Relaxed structures: AgSeO3

Biaxial strain was applied to AgSeO3 in the (001) plane. Positive strain is tensile. The atoms and the rest of the lattice relaxed, so that the only stress is the imposed one.

AgSeO3 (P21/m), relaxed in HSE06:
{"group": "P2_1/m", "cell": {"a": 5.417, "b": 7.014, "c": 6.819, "beta": 101.85}, "sites": [["Ag", "2a", 0, 0, 0], ["Ag", "2e", 0.4519, 0.75, 0.204], ["O", "2e", 0.1149, 0.25, 0.547], ["O", "2e", 0.3717, 0.25, 0.0738], ["O", "4f", 0.1991, 0.5235, 0.3372], ["O", "4f", 0.2597, 0.5647, 0.7187], ["Se", "2c", 0, 0, 0.5], ["Se", "2e", 0.4757, 0.75, 0.691]]}

AgSeO3 (P21/m), relaxed in r2SCAN+D4:
{"group": "P2_1/m", "cell": {"a": 5.26, "b": 7.019, "c": 6.78, "beta": 102.13}, "sites": [["Ag", "2a", 0, 0, 0], ["Ag", "2e", 0.4412, 0.75, 0.1902], ["O", "2e", 0.1214, 0.25, 0.5535], ["O", "2e", 0.351, 0.25, 0.07], ["O", "4f", 0.2166, 0.5249, 0.3422], ["O", "4f", 0.261, 0.5647, 0.7283], ["Se", "2c", 0, 0, 0.5], ["Se", "2e", 0.4872, 0.75, 0.6908]]}

AgSeO3 (P21/m), relaxed in HISS:
{"group": "P2_1/m", "cell": {"a": 5.384, "b": 6.944, "c": 6.794, "beta": 101.87}, "sites": [["Ag", "2a", 0, 0, 0], ["Ag", "2e", 0.4576, 0.75, 0.2049], ["O", "2e", 0.1117, 0.25, 0.5437], ["O", "2e", 0.3723, 0.25, 0.0765], ["O", "4f", 0.1969, 0.5251, 0.3381], ["O", "4f", 0.259, 0.5652, 0.7159], ["Se", "2c", 0, 0, 0.5], ["Se", "2e", 0.4745, 0.75, 0.6897]]}

AgSeO3 (P21/m), +1.5% biaxial strain in the (001) plane, relaxed in HSE06:
{"group": "P2_1/m", "cell": {"a": 5.501, "b": 7.119, "c": 6.77, "beta": 102.11}, "sites": [["Ag", "2a", 0, 0, 0], ["Ag", "2e", 0.4568, 0.75, 0.2146], ["O", "2e", 0.1144, 0.25, 0.5451], ["O", "2e", 0.3777, 0.25, 0.0707], ["O", "4f", 0.1939, 0.5241, 0.3354], ["O", "4f", 0.2586, 0.5657, 0.7199], ["Se", "2c", 0, 0, 0.5], ["Se", "2e", 0.4686, 0.75, 0.6937]]}

AgSeO3 (P21/m), +1.5% biaxial strain in the (001) plane, relaxed in PBEsol:
{"group": "P2_1/m", "cell": {"a": 5.294, "b": 7.16, "c": 6.679, "beta": 101.89}, "sites": [["Ag", "2a", 0, 0, 0], ["Ag", "2e", 0.4382, 0.75, 0.1997], ["O", "2e", 0.1177, 0.25, 0.5614], ["O", "2e", 0.3558, 0.25, 0.0621], ["O", "4f", 0.2172, 0.5176, 0.3326], ["O", "4f", 0.2637, 0.5648, 0.7274], ["Se", "2c", 0, 0, 0.5], ["Se", "2e", 0.4931, 0.75, 0.6914]]}

AgSeO3 (P21/m), +1.5% biaxial strain in the (001) plane, relaxed in r2SCAN:
{"group": "P2_1/m", "cell": {"a": 5.398, "b": 7.151, "c": 6.74, "beta": 102.45}, "sites": [["Ag", "2a", 0, 0, 0], ["Ag", "2e", 0.4458, 0.75, 0.2043], ["O", "2e", 0.1208, 0.25, 0.5497], ["O", "2e", 0.3603, 0.25, 0.0652], ["O", "4f", 0.2053, 0.525, 0.3374], ["O", "4f", 0.2624, 0.5654, 0.7285], ["Se", "2c", 0, 0, 0.5], ["Se", "2e", 0.4791, 0.75, 0.6957]]}

AgSeO3 (P21/m), +1.5% biaxial strain in the (001) plane, relaxed in r2SCAN+D4:
{"group": "P2_1/m", "cell": {"a": 5.34, "b": 7.124, "c": 6.719, "beta": 102.54}, "sites": [["Ag", "2a", 0, 0, 0], ["Ag", "2e", 0.4431, 0.75, 0.1991], ["O", "2e", 0.1202, 0.25, 0.5528], ["O", "2e", 0.355, 0.25, 0.066], ["O", "4f", 0.2102, 0.5239, 0.3392], ["O", "4f", 0.2625, 0.5655, 0.7293], ["Se", "2c", 0, 0, 0.5], ["Se", "2e", 0.4824, 0.75, 0.6937]]}

AgSeO3 (P21/m), +3% biaxial strain in the (001) plane, relaxed in HSE06:
{"group": "P2_1/m", "cell": {"a": 5.582, "b": 7.225, "c": 6.727, "beta": 102.32}, "sites": [["Ag", "2a", 0, 0, 0], ["Ag", "2e", 0.4634, 0.75, 0.2259], ["O", "2e", 0.1147, 0.25, 0.5424], ["O", "2e", 0.3841, 0.25, 0.0678], ["O", "4f", 0.1894, 0.5256, 0.3342], ["O", "4f", 0.2566, 0.5667, 0.7215], ["Se", "2c", 0, 0, 0.5], ["Se", "2e", 0.4609, 0.75, 0.6965]]}

AgSeO3 (P21/m), +3% biaxial strain in the (001) plane, relaxed in PBEsol:
{"group": "P2_1/m", "cell": {"a": 5.372, "b": 7.266, "c": 6.621, "beta": 101.99}, "sites": [["Ag", "2a", 0, 0, 0], ["Ag", "2e", 0.4431, 0.75, 0.2128], ["O", "2e", 0.1178, 0.25, 0.5585], ["O", "2e", 0.3619, 0.25, 0.0572], ["O", "4f", 0.211, 0.5181, 0.3289], ["O", "4f", 0.2646, 0.5655, 0.7282], ["Se", "2c", 0, 0, 0.5], ["Se", "2e", 0.4874, 0.75, 0.6954]]}

AgSeO3 (P21/m), +3% biaxial strain in the (001) plane, relaxed in r2SCAN:
{"group": "P2_1/m", "cell": {"a": 5.477, "b": 7.257, "c": 6.69, "beta": 102.74}, "sites": [["Ag", "2a", 0, 0, 0], ["Ag", "2e", 0.4502, 0.75, 0.2149], ["O", "2e", 0.1211, 0.25, 0.5468], ["O", "2e", 0.3654, 0.25, 0.0613], ["O", "4f", 0.2001, 0.526, 0.3355], ["O", "4f", 0.262, 0.5663, 0.7301], ["Se", "2c", 0, 0, 0.5], ["Se", "2e", 0.4728, 0.75, 0.6989]]}

AgSeO3 (P21/m), +3% biaxial strain in the (001) plane, relaxed in r2SCAN+D4:
{"group": "P2_1/m", "cell": {"a": 5.419, "b": 7.229, "c": 6.668, "beta": 102.89}, "sites": [["Ag", "2a", 0, 0, 0], ["Ag", "2e", 0.4464, 0.75, 0.2091], ["O", "2e", 0.1201, 0.25, 0.5508], ["O", "2e", 0.3595, 0.25, 0.0621], ["O", "4f", 0.2048, 0.5243, 0.3371], ["O", "4f", 0.2628, 0.5664, 0.7309], ["Se", "2c", 0, 0, 0.5], ["Se", "2e", 0.4765, 0.75, 0.697]]}

AgSeO3 (P21/m), +4.5% biaxial strain in the (001) plane, relaxed in HSE06:
{"group": "P2_1/m", "cell": {"a": 5.663, "b": 7.33, "c": 6.691, "beta": 102.53}, "sites": [["Ag", "2a", 0, 0, 0], ["Ag", "2e", 0.4708, 0.75, 0.2371], ["O", "2e", 0.115, 0.25, 0.5398], ["O", "2e", 0.3912, 0.25, 0.0651], ["O", "4f", 0.1857, 0.5274, 0.3338], ["O", "4f", 0.2537, 0.5678, 0.7232], ["Se", "2c", 0, 0, 0.5], ["Se", "2e", 0.4527, 0.75, 0.699]]}

AgSeO3 (P21/m), +4.5% biaxial strain in the (001) plane, relaxed in PBEsol:
{"group": "P2_1/m", "cell": {"a": 5.45, "b": 7.372, "c": 6.572, "beta": 101.97}, "sites": [["Ag", "2a", 0, 0, 0], ["Ag", "2e", 0.4505, 0.75, 0.2274], ["O", "2e", 0.1198, 0.25, 0.5521], ["O", "2e", 0.3684, 0.25, 0.0521], ["O", "4f", 0.2058, 0.5212, 0.3265], ["O", "4f", 0.2637, 0.5664, 0.7304], ["Se", "2c", 0, 0, 0.5], ["Se", "2e", 0.4798, 0.75, 0.7004]]}

AgSeO3 (P21/m), +4.5% biaxial strain in the (001) plane, relaxed in r2SCAN:
{"group": "P2_1/m", "cell": {"a": 5.557, "b": 7.363, "c": 6.646, "beta": 102.98}, "sites": [["Ag", "2a", 0, 0, 0], ["Ag", "2e", 0.4558, 0.75, 0.2263], ["O", "2e", 0.1217, 0.25, 0.5431], ["O", "2e", 0.3712, 0.25, 0.0576], ["O", "4f", 0.1957, 0.5278, 0.3342], ["O", "4f", 0.2605, 0.5673, 0.7322], ["Se", "2c", 0, 0, 0.5], ["Se", "2e", 0.4657, 0.75, 0.7022]]}

AgSeO3 (P21/m), +4.5% biaxial strain in the (001) plane, relaxed in r2SCAN+D4:
{"group": "P2_1/m", "cell": {"a": 5.497, "b": 7.334, "c": 6.624, "beta": 103.21}, "sites": [["Ag", "2a", 0, 0, 0], ["Ag", "2e", 0.4511, 0.75, 0.2197], ["O", "2e", 0.1208, 0.25, 0.5476], ["O", "2e", 0.3644, 0.25, 0.0581], ["O", "4f", 0.2, 0.5257, 0.3357], ["O", "4f", 0.2619, 0.5674, 0.7329], ["Se", "2c", 0, 0, 0.5], ["Se", "2e", 0.4699, 0.75, 0.7005]]}

AgSeO3 (P21/m), +4.5% biaxial strain in the (001) plane, relaxed in HISS:
{"group": "P2_1/m", "cell": {"a": 5.628, "b": 7.256, "c": 6.667, "beta": 102.7}, "sites": [["Ag", "2a", 0, 0, 0], ["Ag", "2e", 0.4717, 0.75, 0.2344], ["O", "2e", 0.1095, 0.25, 0.5418], ["O", "2e", 0.3912, 0.25, 0.068], ["O", "4f", 0.1849, 0.5258, 0.3353], ["O", "4f", 0.2531, 0.5685, 0.7201], ["Se", "2c", 0, 0, 0.5], ["Se", "2e", 0.4523, 0.75, 0.6969]]}

AgSeO3 (P21/m), +4.5% biaxial strain in the (001) plane, other dimensions held, relaxed in HSE06:
{"group": "P2_1/m", "cell": {"a": 5.663, "b": 7.33, "c": 6.832, "beta": 102.36}, "sites": [["Ag", "2a", 0, 0, 0], ["Ag", "2e", 0.4752, 0.75, 0.2379], ["O", "2e", 0.1171, 0.25, 0.5357], ["O", "2e", 0.3946, 0.25, 0.0679], ["O", "4f", 0.1825, 0.5296, 0.3345], ["O", "4f", 0.2545, 0.5674, 0.7195], ["Se", "2c", 0, 0, 0.5], ["Se", "2e", 0.4541, 0.75, 0.6995]]}

AgSeO3 (P21/m), +4.5% biaxial strain in the (001) plane, other dimensions held, relaxed in PBEsol:
{"group": "P2_1/m", "cell": {"a": 5.45, "b": 7.372, "c": 6.757, "beta": 102.11}, "sites": [["Ag", "2a", 0, 0, 0], ["Ag", "2e", 0.4507, 0.75, 0.2261], ["O", "2e", 0.1237, 0.25, 0.5462], ["O", "2e", 0.3721, 0.25, 0.0544], ["O", "4f", 0.2003, 0.5239, 0.3271], ["O", "4f", 0.2657, 0.5657, 0.7257], ["Se", "2c", 0, 0, 0.5], ["Se", "2e", 0.4817, 0.75, 0.7024]]}

AgSeO3 (P21/m), +4.5% biaxial strain in the (001) plane, other dimensions held, relaxed in r2SCAN:
{"group": "P2_1/m", "cell": {"a": 5.557, "b": 7.363, "c": 6.811, "beta": 102.61}, "sites": [["Ag", "2a", 0, 0, 0], ["Ag", "2e", 0.4592, 0.75, 0.2276], ["O", "2e", 0.1241, 0.25, 0.5374], ["O", "2e", 0.3768, 0.25, 0.0602], ["O", "4f", 0.1921, 0.5304, 0.3348], ["O", "4f", 0.2604, 0.5667, 0.7279], ["Se", "2c", 0, 0, 0.5], ["Se", "2e", 0.4664, 0.75, 0.7037]]}

AgSeO3 (P21/m), +4.5% biaxial strain in the (001) plane, other dimensions held, relaxed in r2SCAN+D4:
{"group": "P2_1/m", "cell": {"a": 5.497, "b": 7.334, "c": 6.793, "beta": 102.65}, "sites": [["Ag", "2a", 0, 0, 0], ["Ag", "2e", 0.455, 0.75, 0.2213], ["O", "2e", 0.1234, 0.25, 0.5413], ["O", "2e", 0.3708, 0.25, 0.0614], ["O", "4f", 0.1966, 0.5285, 0.336], ["O", "4f", 0.2614, 0.5667, 0.7283], ["Se", "2c", 0, 0, 0.5], ["Se", "2e", 0.4702, 0.75, 0.7017]]}
